Relaxed structures: WMoS2Te2

One point defect at a time was put into WMoS2Te2: Te vacancy (site 2 of 2); S-on-W antisite; Te interstitial. The perfect cell has 48 atoms. Its lattice was held, and the atoms relaxed.

WMoS2Te2 (P-3m1), relaxed in r2SCAN+rVV10:
{"group": "P-3m1", "cell": {"a": 3.335, "c": 26.853}, "sites": [["Mo", "2d", "1/3", "2/3", 0.6364], ["S", "2d", "1/3", "2/3", 0.8298], ["S", "2d", "1/3", "2/3", 0.9423], ["Te", "2d", "1/3", "2/3", 0.2938], ["Te", "2d", "1/3", "2/3", 0.4335], ["W", "2d", "1/3", "2/3", 0.1139]]}

WMoS2Te2 (P-3m1), relaxed in rVV10:
{"group": "P-3m1", "cell": {"a": 3.386, "c": 26.891}, "sites": [["Mo", "2d", "1/3", "2/3", 0.6369], ["S", "2d", "1/3", "2/3", 0.8296], ["S", "2d", "1/3", "2/3", 0.9434], ["Te", "2d", "1/3", "2/3", 0.2922], ["Te", "2d", "1/3", "2/3", 0.4341], ["W", "2d", "1/3", "2/3", 0.1134]]}

A neutral Te vacancy (site 2 of 2) in WMoS2Te2 (P-3m1), 48-atom cell, relaxed in r2SCAN+rVV10:
{"group": "P3m1", "cell": {"a": 6.669, "c": 26.853}, "sites": [["Mo", "1a", 0, 0, 0.3637], ["Mo", "1b", "1/3", "2/3", 0.6377], ["Mo", "3d", 0.0003, 0.5002, 0.3636], ["Mo", "3d", 0.3108, 0.1554, 0.6367], ["S", "1a", 0, 0, 0.0574], ["S", "1a", 0, 0, 0.1699], ["S", "1b", "1/3", "2/3", 0.8292], ["S", "1b", "1/3", "2/3", 0.9418], ["S", "3d", 0, 0.5, 0.0574], ["S", "3d", 0.3327, 0.1663, 0.8293], ["S", "3d", 0.3336, 0.1668, 0.9418], ["S", "3d", 0.5, 0, 0.1699], ["Te", "1a", 0, 0, 0.5629], ["Te", "1b", "1/3", "2/3", 0.2936], ["Te", "1b", "1/3", "2/3", 0.4336], ["Te", "3d", 0.3333, 0.1666, 0.2937], ["Te", "3d", 0.3338, 0.1669, 0.4334], ["Te", "3d", 0.5003, 0.0005, 0.7066], ["Te", "3d", 0.5031, 0.0061, 0.5694], ["W", "1a", 0, 0, 0.8857], ["W", "1b", "1/3", "2/3", 0.1136], ["W", "3d", 0, 0.5, 0.8855], ["W", "3d", 0.3333, 0.1667, 0.1136]]}

A neutral Te vacancy (site 2 of 2) in WMoS2Te2 (P-3m1), 48-atom cell, relaxed in rVV10:
{"group": "P3m1", "cell": {"a": 6.773, "c": 26.891}, "sites": [["Mo", "1a", 0, 0, 0.3631], ["Mo", "1b", "1/3", "2/3", 0.6387], ["Mo", "3d", 0.0004, 0.5002, 0.363], ["Mo", "3d", 0.309, 0.1545, 0.6376], ["S", "1a", 0, 0, 0.0563], ["S", "1a", 0, 0, 0.1701], ["S", "1b", "1/3", "2/3", 0.8289], ["S", "1b", "1/3", "2/3", 0.9427], ["S", "3d", 0, 0.5, 0.0563], ["S", "3d", 0.3326, 0.1663, 0.829], ["S", "3d", 0.3336, 0.1668, 0.9428], ["S", "3d", 0.5, 0, 0.1701], ["Te", "1a", 0, 0, 0.5622], ["Te", "1b", "1/3", "2/3", 0.292], ["Te", "1b", "1/3", "2/3", 0.4342], ["Te", "3d", 0.3333, 0.1666, 0.2921], ["Te", "3d", 0.3339, 0.1669, 0.434], ["Te", "3d", 0.5004, 0.0008, 0.7085], ["Te", "3d", 0.5028, 0.0056, 0.5694], ["W", "1a", 0, 0, 0.8861], ["W", "1b", "1/3", "2/3", 0.1131], ["W", "3d", 0.3333, 0.1667, 0.1131], ["W", "3d", 0.5, 0, 0.8859]]}

A neutral S-on-W antisite in WMoS2Te2 (P-3m1), 48-atom cell, relaxed in r2SCAN+rVV10:
{"group": "P3m1", "cell": {"a": 6.669, "c": 26.853}, "sites": [["Mo", "1a", 0, 0, 0.3641], ["Mo", "1b", "1/3", "2/3", 0.6364], ["Mo", "3d", 0.0001, 0.5, 0.3641], ["Mo", "3d", 0.333, 0.1665, 0.6365], ["S", "1a", 0, 0, 0.0579], ["S", "1a", 0, 0, 0.1705], ["S", "1a", 0, 0, 0.9222], ["S", "1b", "1/3", "2/3", 0.8252], ["S", "1b", "1/3", "2/3", 0.9345], ["S", "3d", 0.0007, 0.5003, 0.058], ["S", "3d", 0.3413, 0.1706, 0.8257], ["S", "3d", 0.3668, 0.1834, 0.9416], ["S", "3d", 0.5001, 0.0003, 0.1706], ["Te", "1a", 0, 0, 0.5664], ["Te", "1a", 0, 0, 0.7067], ["Te", "1b", "1/3", "2/3", 0.2942], ["Te", "1b", "1/3", "2/3", 0.4341], ["Te", "3d", 0.3333, "1/6", 0.2942], ["Te", "3d", 0.3333, 0.1667, 0.434], ["Te", "3d", 0.5, 0, 0.5665], ["Te", "3d", 0.5001, 0.0002, 0.7066], ["W", "1b", "1/3", "2/3", 0.1144], ["W", "3d", 0.3335, 0.1667, 0.1142], ["W", "3d", 0.5056, 0.0112, 0.8792]]}

A neutral S-on-W antisite in WMoS2Te2 (P-3m1), 48-atom cell, relaxed in rVV10:
{"group": "P3m1", "cell": {"a": 6.773, "c": 26.891}, "sites": [["Mo", "1a", 0, 0, 0.3634], ["Mo", "1b", "1/3", "2/3", 0.6365], ["Mo", "3d", 0.0001, 0.5, 0.3634], ["Mo", "3d", 0.333, 0.1665, 0.6365], ["S", "1a", 0, 0, 0.0573], ["S", "1a", 0, 0, 0.171], ["S", "1a", 0, 0, 0.9262], ["S", "1b", "1/3", "2/3", 0.8247], ["S", "1b", "1/3", "2/3", 0.9353], ["S", "3d", 0.0009, 0.5004, 0.0572], ["S", "3d", 0.3394, 0.1697, 0.8258], ["S", "3d", 0.3721, 0.186, 0.943], ["S", "3d", 0.5001, 0.0003, 0.171], ["Te", "1a", 0, 0, 0.5654], ["Te", "1a", 0, 0, 0.7079], ["Te", "1b", "1/3", "2/3", 0.2924], ["Te", "1b", "1/3", "2/3", 0.4345], ["Te", "3d", 0, 0.5, 0.5655], ["Te", "3d", 0.3333, 0.1667, 0.2924], ["Te", "3d", 0.3333, 0.1667, 0.4344], ["Te", "3d", 0.5001, 0.0003, 0.7078], ["W", "1b", "1/3", "2/3", 0.1142], ["W", "3d", 0.3335, 0.1667, 0.1141], ["W", "3d", 0.5059, 0.0119, 0.8794]]}

A neutral Te interstitial in WMoS2Te2 (P-3m1), 48-atom cell, relaxed in r2SCAN+rVV10:
{"group": "C2/m", "cell": {"a": 11.551, "b": 6.669, "c": 26.853, "beta": 90.0}, "sites": [["Mo", "4i", 0.0955, 0.5, 0.8416], ["Mo", "4i", 0.1026, 0, 0.841], ["Mo", "8j", 0.1566, 0.2617, 0.1598], ["S", "4i", 0.0881, 0, 0.5509], ["S", "4i", 0.0882, 0.5, 0.5509], ["S", "4i", 0.0885, 0, 0.6626], ["S", "4i", 0.0888, 0.5, 0.6624], ["S", "8j", 0.1613, 0.2499, 0.3374], ["S", "8j", 0.1618, 0.25, 0.4491], ["Te", "2a", 0, 0, 0], ["Te", "4i", 0.0692, 0.5, 0.2297], ["Te", "4i", 0.0705, 0.5, 0.0873], ["Te", "4i", 0.0705, 0, 0.2263], ["Te", "4i", 0.0732, 0, 0.0973], ["Te", "8j", 0.1785, 0.2515, 0.771], ["Te", "8j", 0.1806, 0.2509, 0.9118], ["W", "4i", 0.0783, 0, 0.3934], ["W", "4i", 0.0783, 0.5, 0.3934], ["W", "8j", 0.1718, 0.2499, 0.6066]]}

A neutral Te interstitial in WMoS2Te2 (P-3m1), 48-atom cell, relaxed in rVV10:
{"group": "C2/m", "cell": {"a": 11.73, "b": 6.773, "c": 26.891, "beta": 90.0}, "sites": [["Mo", "4i", 0.0933, 0.5, 0.6576], ["Mo", "4i", 0.1021, 0, 0.6584], ["Mo", "8j", 0.1597, 0.2652, 0.3406], ["S", "4i", 0.0876, 0, 0.9497], ["S", "4i", 0.0876, 0.5, 0.9497], ["S", "4i", 0.0879, 0, 0.8369], ["S", "4i", 0.0881, 0.5, 0.8372], ["S", "8j", 0.162, 0.2498, 0.1631], ["S", "8j", 0.1623, 0.25, 0.0503], ["Te", "2c", 0, 0, 0.5], ["Te", "4i", 0.0709, 0.5, 0.2695], ["Te", "4i", 0.0727, 0.5, 0.4149], ["Te", "4i", 0.0728, 0, 0.2739], ["Te", "4i", 0.0764, 0, 0.4025], ["Te", "8j", 0.1762, 0.2518, 0.7296], ["Te", "8j", 0.1784, 0.2509, 0.5861], ["W", "4i", 0.0789, 0, 0.1066], ["W", "4i", 0.0789, 0.5, 0.1066], ["W", "8j", 0.1712, 0.2498, 0.8935]]}
